Relaxed structures: Mg2VO3

A uniaxial stress strained Mg2VO3 along [010]. Positive strain is tensile. The atoms and the rest of the lattice relaxed, so that the only stress is the imposed one.

Mg2VO3 (Immm), spin-polarized, relaxed in HSE06 (VASP):
{"group": "Immm", "cell": {"a": 2.966, "b": 4.253, "c": 9.045}, "sites": [["Mg", "4i", 0, 0, 0.3336], ["O", "2d", 0, 0.5, 0], ["O", "4j", 0, 0.5, 0.3269], ["V", "2a", 0, 0, 0]]}

Mg2VO3 (Immm), -2% uniaxial strain along [010], spin-polarized, relaxed in HSE06 (VASP):
{"group": "Immm", "cell": {"a": 2.978, "b": 4.168, "c": 9.081}, "sites": [["Mg", "4i", 0, 0, 0.3336], ["O", "2d", 0, 0.5, 0], ["O", "4j", 0, 0.5, 0.3271], ["V", "2a", 0, 0, 0]]}

Mg2VO3 (Immm), -2% uniaxial strain along [010], spin-polarized, relaxed in PBEsol (VASP):
{"group": "C2/m", "cell": {"a": 5.074, "b": 9.107, "c": 2.937, "beta": 125.36}, "sites": [["Mg", "4g", 0, 0.3345, 0], ["O", "2d", 0, 0.5, 0.5], ["O", "4h", 0, 0.1724, 0.5], ["V", "2a", 0, 0, 0]]}

Mg2VO3 (Immm), -2% uniaxial strain along [010], spin-polarized, relaxed in r2SCAN (VASP):
{"group": "Immm", "cell": {"a": 2.967, "b": 4.165, "c": 9.091}, "sites": [["Mg", "4i", 0, 0, 0.3338], ["O", "2d", 0, 0.5, 0], ["O", "4j", 0, 0.5, 0.3264], ["V", "2a", 0, 0, 0]]}

Mg2VO3 (Immm), -1% uniaxial strain along [010], spin-polarized, relaxed in HSE06 (VASP):
{"group": "Immm", "cell": {"a": 2.972, "b": 4.211, "c": 9.063}, "sites": [["Mg", "4i", 0, 0, 0.3336], ["O", "2d", 0, 0.5, 0], ["O", "4j", 0, 0.5, 0.327], ["V", "2a", 0, 0, 0]]}

Mg2VO3 (Immm), -1% uniaxial strain along [010], spin-polarized, relaxed in PBEsol (VASP):
{"group": "C2/m", "cell": {"a": 5.106, "b": 9.088, "c": 2.932, "beta": 125.03}, "sites": [["Mg", "4g", 0, 0.3345, 0], ["O", "2d", 0, 0.5, 0.5], ["O", "4h", 0, 0.1725, 0.5], ["V", "2a", 0, 0, 0]]}

Mg2VO3 (Immm), -1% uniaxial strain along [010], spin-polarized, relaxed in r2SCAN (VASP):
{"group": "Immm", "cell": {"a": 2.961, "b": 4.207, "c": 9.073}, "sites": [["Mg", "4i", 0, 0, 0.3338], ["O", "2d", 0, 0.5, 0], ["O", "4j", 0, 0.5, 0.3263], ["V", "2a", 0, 0, 0]]}

Mg2VO3 (Immm), +1% uniaxial strain along [010], spin-polarized, relaxed in HSE06 (VASP):
{"group": "Immm", "cell": {"a": 2.96, "b": 4.296, "c": 9.028}, "sites": [["Mg", "4i", 0, 0, 0.3336], ["O", "2d", 0, 0.5, 0], ["O", "4j", 0, 0.5, 0.3268], ["V", "2a", 0, 0, 0]]}

Mg2VO3 (Immm), +1% uniaxial strain along [010], spin-polarized, relaxed in PBEsol (VASP):
{"group": "Immm", "cell": {"a": 2.921, "b": 4.265, "c": 9.053}, "sites": [["Mg", "4i", 0, 0, 0.3344], ["O", "2d", 0, 0.5, 0], ["O", "4j", 0, 0.5, 0.3273], ["V", "2a", 0, 0, 0]]}

Mg2VO3 (Immm), +1% uniaxial strain along [010], spin-polarized, relaxed in r2SCAN (VASP):
{"group": "Immm", "cell": {"a": 2.95, "b": 4.292, "c": 9.039}, "sites": [["Mg", "4i", 0, 0, 0.3338], ["O", "2d", 0, 0.5, 0], ["O", "4j", 0, 0.5, 0.326], ["V", "2a", 0, 0, 0]]}

Mg2VO3 (Immm), +2% uniaxial strain along [010], spin-polarized, relaxed in HSE06 (VASP):
{"group": "Immm", "cell": {"a": 2.955, "b": 4.338, "c": 9.011}, "sites": [["Mg", "4i", 0, 0, 0.3336], ["O", "2d", 0, 0.5, 0], ["O", "4j", 0, 0.5, 0.3266], ["V", "2a", 0, 0, 0]]}

Mg2VO3 (Immm), +2% uniaxial strain along [010], spin-polarized, relaxed in PBEsol (VASP):
{"group": "Immm", "cell": {"a": 2.916, "b": 4.307, "c": 9.036}, "sites": [["Mg", "4i", 0, 0, 0.3344], ["O", "2d", 0, 0.5, 0], ["O", "4j", 0, 0.5, 0.3272], ["V", "2a", 0, 0, 0]]}

Mg2VO3 (Immm), +2% uniaxial strain along [010], spin-polarized, relaxed in r2SCAN (VASP):
{"group": "Immm", "cell": {"a": 2.945, "b": 4.335, "c": 9.023}, "sites": [["Mg", "4i", 0, 0, 0.3339], ["O", "2d", 0, 0.5, 0], ["O", "4j", 0, 0.5, 0.3259], ["V", "2a", 0, 0, 0]]}

Mg2VO3 (Immm), +2% uniaxial strain along [010], other dimensions held, spin-polarized, relaxed in HSE06 (VASP):
{"group": "Immm", "cell": {"a": 2.966, "b": 4.338, "c": 9.045}, "sites": [["Mg", "4i", 0, 0, 0.3336], ["O", "2d", 0, 0.5, 0], ["O", "4j", 0, 0.5, 0.3267], ["V", "2a", 0, 0, 0]]}

Mg2VO3 (Immm), +2% uniaxial strain along [010], other dimensions held, spin-polarized, relaxed in PBEsol (VASP):
{"group": "Immm", "cell": {"a": 2.926, "b": 4.307, "c": 9.069}, "sites": [["Mg", "4i", 0, 0, 0.3344], ["O", "2d", 0, 0.5, 0], ["O", "4j", 0, 0.5, 0.3273], ["V", "2a", 0, 0, 0]]}

Mg2VO3 (Immm), +2% uniaxial strain along [010], other dimensions held, spin-polarized, relaxed in r2SCAN (VASP):
{"group": "Immm", "cell": {"a": 2.955, "b": 4.335, "c": 9.056}, "sites": [["Mg", "4i", 0, 0, 0.3338], ["O", "2d", 0, 0.5, 0], ["O", "4j", 0, 0.5, 0.3261], ["V", "2a", 0, 0, 0]]}
